Relaxed structures: Ti4AuGaC2

In Ti4AuGaC2, one Ga atom in 4 was replaced by Ge or Sn. All runs used one cell of 32 atoms, in which the atoms and the lattice relaxed.

Ti4AuGaC2 (P-6m2), relaxed in r2SCAN+rVV10:
{"group": "P-6m2", "cell": {"a": 3.056, "c": 13.458}, "sites": [["Au", "1a", 0, 0, 0], ["C", "2i", "2/3", "1/3", 0.2525], ["Ga", "1d", "1/3", "2/3", 0.5], ["Ti", "2g", 0, 0, 0.338], ["Ti", "2h", "1/3", "2/3", 0.1661]]}

Ti4AuGaC2 (P-6m2), relaxed in HSE06:
{"group": "P-6m2", "cell": {"a": 3.046, "c": 13.538}, "sites": [["Au", "1a", 0, 0, 0], ["C", "2i", "2/3", "1/3", 0.2528], ["Ga", "1d", "1/3", "2/3", 0.5], ["Ti", "2g", 0, 0, 0.3371], ["Ti", "2h", "1/3", "2/3", 0.1673]]}

Ti4AuGaC2 (P-6m2), relaxed in HISS:
{"group": "P-6m2", "cell": {"a": 3.034, "c": 13.496}, "sites": [["Au", "1a", 0, 0, 0], ["C", "2i", "2/3", "1/3", 0.2532], ["Ga", "1d", "1/3", "2/3", 0.5], ["Ti", "2g", 0, 0, 0.3376], ["Ti", "2h", "1/3", "2/3", 0.1677]]}

Ge substituting for Ga in Ti4AuGaC2 (P-6m2), 1 in 4, relaxed in r2SCAN:
{"group": "P-6m2", "cell": {"a": 6.133, "c": 13.438}, "sites": [["Au", "1c", "1/3", "2/3", 0], ["Au", "3j", 0.3331, 0.1665, 0], ["C", "2i", "2/3", "1/3", 0.2536], ["C", "6n", 0.1664, 0.3328, 0.2534], ["Ga", "3k", 0.0049, 0.5025, 0.5], ["Ge", "1b", 0, 0, 0.5], ["Ti", "2g", 0, 0, 0.1673], ["Ti", "2h", "1/3", "2/3", 0.338], ["Ti", "6n", 0.3336, 0.1668, 0.3396], ["Ti", "6n", 0.5003, 0.0006, 0.1671]]}

Ge substituting for Ga in Ti4AuGaC2 (P-6m2), 1 in 4, relaxed in PBEsol:
{"group": "P-6m2", "cell": {"a": 6.076, "c": 13.38}, "sites": [["Au", "1c", "1/3", "2/3", 0], ["Au", "3j", 0.3332, 0.1666, 0], ["C", "2i", "2/3", "1/3", 0.2535], ["C", "6n", 0.1664, 0.3329, 0.2533], ["Ga", "3k", 0.004, 0.502, 0.5], ["Ge", "1b", 0, 0, 0.5], ["Ti", "2g", 0, 0, 0.1673], ["Ti", "2h", "1/3", "2/3", 0.3379], ["Ti", "6n", 0.3334, 0.1667, 0.3393], ["Ti", "6n", 0.5003, 0.0006, 0.1672]]}

Ge substituting for Ga in Ti4AuGaC2 (P-6m2), 1 in 4, relaxed in r2SCAN+rVV10:
{"group": "P-6m2", "cell": {"a": 6.115, "c": 13.399}, "sites": [["Au", "1c", "1/3", "2/3", 0], ["Au", "3j", 0.3331, 0.1665, 0], ["C", "2i", "2/3", "1/3", 0.2535], ["C", "6n", 0.1664, 0.3328, 0.2533], ["Ga", "3k", 0.0049, 0.5025, 0.5], ["Ge", "1b", 0, 0, 0.5], ["Ti", "2g", 0, 0, 0.1668], ["Ti", "2h", "1/3", "2/3", 0.3382], ["Ti", "6n", 0.3336, 0.1668, 0.3398], ["Ti", "6n", 0.5003, 0.0006, 0.1667]]}

Ge substituting for Ga in Ti4AuGaC2 (P-6m2), 1 in 4, relaxed in HSE06:
{"group": "P-6m2", "cell": {"a": 6.094, "c": 13.469}, "sites": [["Au", "1c", "1/3", "2/3", 0], ["Au", "3j", 0.3331, 0.1665, 0], ["C", "2i", "2/3", "1/3", 0.2539], ["C", "6n", 0.1665, 0.3329, 0.2536], ["Ga", "3k", 0.0045, 0.5023, 0.5], ["Ge", "1b", 0, 0, 0.5], ["Ti", "2g", 0, 0, 0.1681], ["Ti", "2h", "1/3", "2/3", 0.3375], ["Ti", "6n", 0.3334, 0.1667, 0.3391], ["Ti", "6n", 0.5005, 0.0009, 0.168]]}

Ge substituting for Ga in Ti4AuGaC2 (P-6m2), 1 in 4, relaxed in HISS:
{"group": "P-6m2", "cell": {"a": 6.07, "c": 13.433}, "sites": [["Au", "1c", "1/3", "2/3", 0], ["Au", "3j", 0.333, 0.1665, 0], ["C", "2i", "2/3", "1/3", 0.2544], ["C", "6n", 0.1665, 0.3329, 0.2542], ["Ga", "3k", 0.005, 0.5025, 0.5], ["Ge", "1b", 0, 0, 0.5], ["Ti", "2g", 0, 0, 0.1684], ["Ti", "2h", "1/3", "2/3", 0.3381], ["Ti", "6n", 0.3335, 0.1667, 0.3397], ["Ti", "6n", 0.5004, 0.0009, 0.1684]]}

Sn substituting for Ga in Ti4AuGaC2 (P-6m2), 1 in 4, relaxed in r2SCAN:
{"group": "P-6m2", "cell": {"a": 6.149, "c": 13.564}, "sites": [["Au", "1c", "1/3", "2/3", 0], ["Au", "3j", 0.3324, 0.1662, 0], ["C", "2i", "2/3", "1/3", 0.2494], ["C", "6n", 0.1668, 0.3337, 0.2512], ["Ga", "3k", 0.5012, 0.0024, 0.5], ["Sn", "1b", 0, 0, 0.5], ["Ti", "2g", 0, 0, 0.166], ["Ti", "2h", "1/3", "2/3", 0.3365], ["Ti", "6n", 0.0013, 0.5006, 0.1652], ["Ti", "6n", 0.3373, 0.1686, 0.3346]]}

Sn substituting for Ga in Ti4AuGaC2 (P-6m2), 1 in 4, relaxed in PBEsol:
{"group": "P-6m2", "cell": {"a": 6.092, "c": 13.501}, "sites": [["Au", "1c", "1/3", "2/3", 0], ["Au", "3j", 0.3325, 0.1662, 0], ["C", "2i", "2/3", "1/3", 0.2494], ["C", "6n", 0.1668, 0.3337, 0.2511], ["Ga", "3k", 0.5009, 0.0017, 0.5], ["Sn", "1b", 0, 0, 0.5], ["Ti", "2g", 0, 0, 0.1661], ["Ti", "2h", "1/3", "2/3", 0.3363], ["Ti", "6n", 0.0011, 0.5006, 0.1653], ["Ti", "6n", 0.337, 0.1685, 0.3346]]}

Sn substituting for Ga in Ti4AuGaC2 (P-6m2), 1 in 4, relaxed in r2SCAN+rVV10:
{"group": "P-6m2", "cell": {"a": 6.131, "c": 13.524}, "sites": [["Au", "1c", "1/3", "2/3", 0], ["Au", "3j", 0.3324, 0.1662, 0], ["C", "2i", "2/3", "1/3", 0.2493], ["C", "6n", 0.1668, 0.3337, 0.2511], ["Ga", "3k", 0.5014, 0.0027, 0.5], ["Sn", "1b", 0, 0, 0.5], ["Ti", "2g", 0, 0, 0.1656], ["Ti", "2h", "1/3", "2/3", 0.3368], ["Ti", "6n", 0.0013, 0.5006, 0.1648], ["Ti", "6n", 0.3373, 0.1686, 0.3349]]}

Sn substituting for Ga in Ti4AuGaC2 (P-6m2), 1 in 4, relaxed in HSE06:
{"group": "P-6m2", "cell": {"a": 6.11, "c": 13.592}, "sites": [["Au", "1c", "1/3", "2/3", 0], ["Au", "3j", 0.3325, 0.1663, 0], ["C", "2i", "2/3", "1/3", 0.2499], ["C", "6n", 0.1668, 0.3336, 0.2516], ["Ga", "3k", 0.5007, 0.0013, 0.5], ["Sn", "1b", 0, 0, 0.5], ["Ti", "2g", 0, 0, 0.167], ["Ti", "2h", "1/3", "2/3", 0.336], ["Ti", "6n", 0.0011, 0.5005, 0.1662], ["Ti", "6n", 0.3371, 0.1686, 0.3344]]}

Sn substituting for Ga in Ti4AuGaC2 (P-6m2), 1 in 4, relaxed in HISS:
{"group": "P-6m2", "cell": {"a": 6.085, "c": 13.559}, "sites": [["Au", "1c", "1/3", "2/3", 0], ["Au", "3j", 0.3326, 0.1663, 0], ["C", "2i", "2/3", "1/3", 0.2505], ["C", "6n", 0.1668, 0.3337, 0.2521], ["Ga", "3k", 0.5008, 0.0016, 0.5], ["Sn", "1b", 0, 0, 0.5], ["Ti", "2g", 0, 0, 0.1672], ["Ti", "2h", "1/3", "2/3", 0.3365], ["Ti", "6n", 0.001, 0.5005, 0.1665], ["Ti", "6n", 0.3372, 0.1686, 0.335]]}
